Relaxed structures: Mg6SiGe2

In Mg6SiGe2, a fraction x of the Ge atoms was replaced by Sn. Every composition used one cell of 9 atoms with 2 of these sites, and the atoms and the lattice relaxed.

Mg6SiSnGe (Imm2), relaxed in PBEsol (VASP):
{"group": "Imm2", "cell": {"a": 4.582, "b": 6.486, "c": 13.712}, "sites": [["Ge", "2a", 0, 0, 0.6658], ["Mg", "4d", 0, 0.2369, 0.834], ["Mg", "4d", 0, 0.2554, 0.161], ["Mg", "4d", 0, 0.2573, 0.505], ["Si", "2a", 0, 0, 0.0009], ["Sn", "2a", 0, 0, 0.3333]]}

Mg6SiSn2 (Immm), relaxed in PBEsol (VASP):
{"group": "Immm", "cell": {"a": 4.674, "b": 6.607, "c": 13.98}, "sites": [["Mg", "4h", 0, 0.2635, 0.5], ["Mg", "8l", 0, 0.2428, 0.1599], ["Si", "2a", 0, 0, 0], ["Sn", "4i", 0, 0, 0.3337]]}
